Relaxed structures: SnGeSi14

In SnGeSi14, every Ge atom was replaced by C or Pb. Each began in the structure of SnGeSi14, and the atoms and the lattice relaxed within its symmetry.

SnCSi14 (P-42m), relaxed in LDA (GPAW):
{"group": "P-42m", "cell": {"a": 5.34, "c": 10.603}, "sites": [["C", "1c", 0, 0, 0.5], ["Si", "1b", 0.5, 0.5, 0.5], ["Si", "1d", 0.5, 0.5, 0], ["Si", "4m", 0, 0.5, 0.2677], ["Si", "4n", 0.2156, 0.2156, 0.395], ["Si", "4n", 0.2703, 0.2703, 0.8593], ["Sn", "1a", 0, 0, 0]]}

SnPbSi14 (P-42m), relaxed in LDA (GPAW):
{"group": "P-42m", "cell": {"a": 5.55, "c": 11.1}, "sites": [["Pb", "1c", 0, 0, 0.5], ["Si", "1b", 0.5, 0.5, 0.5], ["Si", "1d", 0.5, 0.5, 0], ["Si", "4m", 0, 0.5, 0.2489], ["Si", "4n", 0.2611, 0.2611, 0.8697], ["Si", "4n", 0.2654, 0.2654, 0.367], ["Sn", "1a", 0, 0, 0]]}

SnPbSi14 (P-42m), held on the lattice of SnGeSi14, relaxed in LDA (GPAW):
{"group": "P-42m", "cell": {"a": 5.483, "c": 10.961}, "sites": [["Pb", "1c", 0, 0, 0.5], ["Si", "1b", 0.5, 0.5, 0.5], ["Si", "1d", 0.5, 0.5, 0], ["Si", "4m", 0, 0.5, 0.2489], ["Si", "4n", 0.2614, 0.2614, 0.8696], ["Si", "4n", 0.2657, 0.2657, 0.3668], ["Sn", "1a", 0, 0, 0]]}
